Relaxed structures: SrAg2Sn2

In SrAg2Sn2, every Sn atom was replaced by Al, Si or Zn. Each began in the structure of SrAg2Sn2, and the atoms and the lattice relaxed within its symmetry.

SrAg2Sn2 (I4/mmm), relaxed in PBEsol (VASP):
{"group": "I4/mmm", "cell": {"a": 4.669, "c": 11.409}, "sites": [["Ag", "4d", 0, 0.5, 0.25], ["Sn", "4e", 0, 0, 0.3768], ["Sr", "2a", 0, 0, 0]]}

SrAg2Sn2 (I4/mmm), relaxed in revPBE (SIESTA):
{"group": "I4/mmm", "cell": {"a": 4.818, "c": 11.814}, "sites": [["Ag", "4d", 0, 0.5, 0.25], ["Sn", "4e", 0, 0, 0.3787], ["Sr", "2a", 0, 0, 0]]}

SrAg2Al2 (I4/mmm), relaxed in revPBE (SIESTA):
{"group": "I4/mmm", "cell": {"a": 4.786, "c": 10.223}, "sites": [["Ag", "4d", 0, 0.5, 0.25], ["Al", "4e", 0, 0, 0.371], ["Sr", "2a", 0, 0, 0]]}

SrAg2Si2 (I4/mmm), relaxed in LDA (GPAW):
{"group": "I4/mmm", "cell": {"a": 4.302, "c": 10.266}, "sites": [["Ag", "4d", 0, 0.5, 0.25], ["Si", "4e", 0, 0, 0.387], ["Sr", "2a", 0, 0, 0]]}

SrAg2Si2 (I4/mmm), relaxed in revPBE (SIESTA):
{"group": "I4/mmm", "cell": {"a": 4.467, "c": 10.628}, "sites": [["Ag", "4d", 0, 0.5, 0.25], ["Si", "4e", 0, 0, 0.3895], ["Sr", "2a", 0, 0, 0]]}

SrAg2Zn2 (I4/mmm), relaxed in revPBE (SIESTA) (doubtful: it relaxed to a cell whose proportions differ from the given one's by over 8%):
{"group": "I4/mmm", "cell": {"a": 4.827, "c": 9.967}, "sites": [["Ag", "4d", 0, 0.5, 0.25], ["Sr", "2a", 0, 0, 0], ["Zn", "4e", 0, 0, 0.3711]]}

SrAg2Al2 (I4/mmm), held on the lattice of SrAg2Sn2, relaxed in LDA (GPAW):
{"group": "I4/mmm", "cell": {"a": 4.603, "c": 11.26}, "sites": [["Ag", "4d", 0, 0.5, 0.25], ["Al", "4e", 0, 0, 0.3682], ["Sr", "2a", 0, 0, 0]]}

SrAg2Al2 (I4/mmm), held on the lattice of SrAg2Sn2, relaxed in PBEsol (VASP):
{"group": "I4/mmm", "cell": {"a": 4.669, "c": 11.409}, "sites": [["Ag", "4d", 0, 0.5, 0.25], ["Al", "4e", 0, 0, 0.3687], ["Sr", "2a", 0, 0, 0]]}

SrAg2Al2 (I4/mmm), held on the lattice of SrAg2Sn2, relaxed in revPBE (SIESTA):
{"group": "I4/mmm", "cell": {"a": 4.816, "c": 11.828}, "sites": [["Ag", "4d", 0, 0.5, 0.25], ["Al", "4e", 0, 0, 0.3738], ["Sr", "2a", 0, 0, 0]]}
